Relaxed structures: Ag2SbF8

In Ag2SbF8, every Sb atom was replaced by P, As or Bi. Each began in the structure of Ag2SbF8, and the atoms and the lattice relaxed within its symmetry.

Ag2SbF8 (C2/m), relaxed in r2SCAN+D3(BJ) (VASP):
{"group": "C2/m", "cell": {"a": 9.564, "b": 7.643, "c": 4.424, "beta": 105.59}, "sites": [["Ag", "4i", 0.1349, 0.5, 0.3107], ["F", "4i", 0.1117, 0.5, 0.7927], ["F", "4i", 0.1236, 0, 0.7311], ["F", "8j", 0.1193, 0.1782, 0.2375], ["Sb", "2a", 0, 0, 0]]}

Ag2SbF8 (C2/m), relaxed in LDA (SIESTA):
{"group": "C2/m", "cell": {"a": 9.4, "b": 7.531, "c": 4.362, "beta": 106.94}, "sites": [["Ag", "4i", 0.1381, 0.5, 0.3237], ["F", "4i", 0.1091, 0.5, 0.8007], ["F", "4i", 0.1227, 0, 0.7151], ["F", "8j", 0.1308, 0.1832, 0.2406], ["Sb", "2a", 0, 0, 0]]}

Ag2PF8 (C2/m), relaxed in r2SCAN+D3(BJ) (VASP):
{"group": "C2/m", "cell": {"a": 9.366, "b": 7.225, "c": 4.33, "beta": 92.3}, "sites": [["Ag", "4i", 0.1308, 0.5, 0.7692], ["F", "4i", 0.1162, 0.5, 0.269], ["F", "4i", 0.121, 0, 0.2789], ["F", "8j", 0.0883, 0.1579, 0.8254], ["P", "2a", 0, 0, 0]]}

Ag2BiF8 (C2/m), relaxed in r2SCAN+D3(BJ) (VASP):
{"group": "C2/m", "cell": {"a": 9.311, "b": 7.278, "c": 4.992, "beta": 103.43}, "sites": [["Ag", "4i", 0.1387, 0.5, 0.2891], ["Bi", "2a", 0, 0, 0], ["F", "4i", 0.0799, 0.5, 0.7613], ["F", "4i", 0.1438, 0, 0.7023], ["F", "8j", 0.1371, 0.2183, 0.2477]]}

Ag2BiF8 (C2/m), relaxed in LDA (SIESTA):
{"group": "C2/m", "cell": {"a": 9.251, "b": 7.169, "c": 4.744, "beta": 103.43}, "sites": [["Ag", "4i", 0.1485, 0.5, 0.2999], ["Bi", "2a", 0, 0, 0], ["F", "4i", 0.0726, 0.5, 0.7663], ["F", "4i", 0.1305, 0, 0.6567], ["F", "8j", 0.1568, 0.2153, 0.2363]]}

Ag2AsF8 (C2/m), held on the lattice of Ag2SbF8, relaxed in rev-vdW-DF2 (VASP):
{"group": "C2/m", "cell": {"a": 9.63, "b": 7.768, "c": 4.474, "beta": 102.3}, "sites": [["Ag", "4i", 0.1351, 0.5, 0.2838], ["As", "2a", 0, 0, 0], ["F", "4i", 0.1034, 0.5, 0.7652], ["F", "4i", 0.1228, 0, 0.7533], ["F", "8j", 0.1029, 0.1627, 0.2234]]}

Ag2AsF8 (C2/m), held on the lattice of Ag2SbF8, relaxed in r2SCAN+D3(BJ) (VASP):
{"group": "C2/m", "cell": {"a": 9.565, "b": 7.645, "c": 4.422, "beta": 105.51}, "sites": [["Ag", "4i", 0.1382, 0.5, 0.3008], ["As", "2a", 0, 0, 0], ["F", "4i", 0.1057, 0.5, 0.7777], ["F", "4i", 0.1184, 0, 0.7614], ["F", "8j", 0.1063, 0.1626, 0.2314]]}

Ag2AsF8 (C2/m), held on the lattice of Ag2SbF8, relaxed in LDA (SIESTA):
{"group": "C2/m", "cell": {"a": 9.404, "b": 7.532, "c": 4.361, "beta": 107.01}, "sites": [["Ag", "4i", 0.1422, 0.5, 0.3262], ["As", "2a", 0, 0, 0], ["F", "4i", 0.1051, 0.5, 0.7995], ["F", "4i", 0.1166, 0, 0.7479], ["F", "8j", 0.1155, 0.1674, 0.2387]]}
